Relaxed structures: TiAuIn2

In TiAuIn2, a fraction x of the In atoms was replaced by Ga. Every composition used one cell of 8 atoms with 4 of these sites, and the atoms and the lattice relaxed.

TiAuIn2 (P4/mmm), relaxed in SOGGA11 (VASP):
{"group": "P4/mmm", "cell": {"a": 4.379, "c": 4.172}, "sites": [["Au", "1c", 0.5, 0.5, 0], ["In", "2e", 0, 0.5, 0.5], ["Ti", "1a", 0, 0, 0]]}

TiAuIn2 (P4/mmm), relaxed in HISS (our DFT code):
{"group": "P4/mmm", "cell": {"a": 4.284, "c": 4.109}, "sites": [["Au", "1c", 0.5, 0.5, 0], ["In", "2e", 0, 0.5, 0.5], ["Ti", "1a", 0, 0, 0]]}

Ti2Au2In3Ga (Fmmm), relaxed in PBEsol (our DFT code):
{"group": "Fmmm", "cell": {"a": 8.043, "b": 8.385, "c": 8.539}, "sites": [["Au", "8d", 0.25, 0, 0.25], ["Ga", "4a", 0, 0, 0], ["In", "4b", 0, 0, 0.5], ["In", "8c", 0, 0.25, 0.25], ["Ti", "8e", 0.25, 0.25, 0]]}

Ti2Au2In3Ga (Fmmm), relaxed in r2SCAN+SOC (our DFT code):
{"group": "Fmmm", "cell": {"a": 8.111, "b": 8.404, "c": 8.588}, "sites": [["Au", "8d", 0.25, 0, 0.25], ["Ga", "4a", 0, 0, 0], ["In", "4b", 0, 0, 0.5], ["In", "8c", 0, 0.25, 0.25], ["Ti", "8e", 0.25, 0.25, 0]]}

Ti2Au2In3Ga (Fmmm), relaxed in HSE06 (our DFT code):
{"group": "Fmmm", "cell": {"a": 8.096, "b": 8.405, "c": 8.639}, "sites": [["Au", "8d", 0.25, 0, 0.25], ["Ga", "4a", 0, 0, 0], ["In", "4b", 0, 0, 0.5], ["In", "8c", 0, 0.25, 0.25], ["Ti", "8e", 0.25, 0.25, 0]]}

TiAuInGa (Pmmm), relaxed in r2SCAN (our DFT code):
{"group": "Pmmm", "cell": {"a": 4.004, "b": 4.094, "c": 4.289}, "sites": [["Au", "1g", 0, 0.5, 0.5], ["Ga", "1f", 0.5, 0.5, 0], ["In", "1d", 0.5, 0, 0.5], ["Ti", "1a", 0, 0, 0]]}

TiAuInGa (Pmmm), relaxed in PBEsol (our DFT code):
{"group": "Pmmm", "cell": {"a": 3.974, "b": 4.088, "c": 4.243}, "sites": [["Au", "1g", 0, 0.5, 0.5], ["Ga", "1f", 0.5, 0.5, 0], ["In", "1d", 0.5, 0, 0.5], ["Ti", "1a", 0, 0, 0]]}

TiAuInGa (Pmmm), relaxed in SOGGA11 (VASP):
{"group": "Pmmm", "cell": {"a": 4.086, "b": 4.118, "c": 4.362}, "sites": [["Au", "1g", 0, 0.5, 0.5], ["Ga", "1f", 0.5, 0.5, 0], ["In", "1d", 0.5, 0, 0.5], ["Ti", "1a", 0, 0, 0]]}

TiAuInGa (Pmmm), relaxed in r2SCAN+SOC (our DFT code):
{"group": "Pmmm", "cell": {"a": 4.008, "b": 4.085, "c": 4.276}, "sites": [["Au", "1g", 0, 0.5, 0.5], ["Ga", "1f", 0.5, 0.5, 0], ["In", "1d", 0.5, 0, 0.5], ["Ti", "1a", 0, 0, 0]]}

TiAuInGa (Pmmm), relaxed in HSE06 (our DFT code):
{"group": "Pmmm", "cell": {"a": 4.001, "b": 4.082, "c": 4.307}, "sites": [["Au", "1g", 0, 0.5, 0.5], ["Ga", "1f", 0.5, 0.5, 0], ["In", "1d", 0.5, 0, 0.5], ["Ti", "1a", 0, 0, 0]]}

TiAuInGa (Pmmm), relaxed in HISS (our DFT code):
{"group": "Pmmm", "cell": {"a": 3.994, "b": 4.057, "c": 4.287}, "sites": [["Au", "1g", 0, 0.5, 0.5], ["Ga", "1f", 0.5, 0.5, 0], ["In", "1d", 0.5, 0, 0.5], ["Ti", "1a", 0, 0, 0]]}

Ti2Au2InGa3 (Fmmm), relaxed in PBEsol (our DFT code):
{"group": "Fmmm", "cell": {"a": 7.796, "b": 8.14, "c": 8.298}, "sites": [["Au", "8e", 0.25, 0.25, 0], ["Ga", "4b", 0, 0, 0.5], ["Ga", "8c", 0, 0.25, 0.25], ["In", "4a", 0, 0, 0], ["Ti", "8d", 0.25, 0, 0.25]]}

Ti2Au2InGa3 (Fmmm), relaxed in r2SCAN+SOC (our DFT code):
{"group": "Fmmm", "cell": {"a": 7.862, "b": 8.147, "c": 8.338}, "sites": [["Au", "8e", 0.25, 0.25, 0], ["Ga", "4b", 0, 0, 0.5], ["Ga", "8c", 0, 0.25, 0.25], ["In", "4a", 0, 0, 0], ["Ti", "8d", 0.25, 0, 0.25]]}

Ti2Au2InGa3 (Fmmm), relaxed in HSE06 (our DFT code):
{"group": "Fmmm", "cell": {"a": 7.861, "b": 8.162, "c": 8.369}, "sites": [["Au", "8e", 0.25, 0.25, 0], ["Ga", "4b", 0, 0, 0.5], ["Ga", "8c", 0, 0.25, 0.25], ["In", "4a", 0, 0, 0], ["Ti", "8d", 0.25, 0, 0.25]]}

TiAuGa2 (P4/mmm), relaxed in r2SCAN+SOC (our DFT code):
{"group": "P4/mmm", "cell": {"a": 4.057, "c": 3.845}, "sites": [["Au", "1c", 0.5, 0.5, 0], ["Ga", "2e", 0, 0.5, 0.5], ["Ti", "1a", 0, 0, 0]]}

TiAuGa2 (P4/mmm), relaxed in HISS (our DFT code):
{"group": "P4/mmm", "cell": {"a": 4.043, "c": 3.844}, "sites": [["Au", "1c", 0.5, 0.5, 0], ["Ga", "2e", 0, 0.5, 0.5], ["Ti", "1a", 0, 0, 0]]}
